Relaxed structures: CsW2O6

Biaxial strain was applied to CsW2O6 in the (001) plane. Positive strain is tensile. Indices refer to the conventional cell of the ordered crystal (Fd-3m). The atoms and the rest of the lattice relaxed, so that the only stress is the imposed one.

CsW2O6 (Fd-3m), +3% biaxial strain in the (001) plane, relaxed in PBE (Quantum ESPRESSO):
{"group": "I4_1/amd", "origin": 2, "cell": {"a": 7.602, "c": 10.209}, "sites": [["Cs", "4a", 0, 0.25, 0.875], ["O", "8e", 0, 0.25, 0.1908], ["O", "16g", 0.1812, 0.0688, 0.375], ["W", "8d", 0, 0, 0.5]]}

CsW2O6 (Fd-3m), +3% biaxial strain in the (001) plane, other dimensions held, relaxed in PBE (Quantum ESPRESSO):
{"group": "I4_1/amd", "origin": 2, "cell": {"a": 7.602, "c": 10.437}, "sites": [["Cs", "4a", 0, 0.25, 0.875], ["O", "8e", 0, 0.25, 0.1928], ["O", "16g", 0.1801, 0.0699, 0.375], ["W", "8d", 0, 0, 0.5]]}
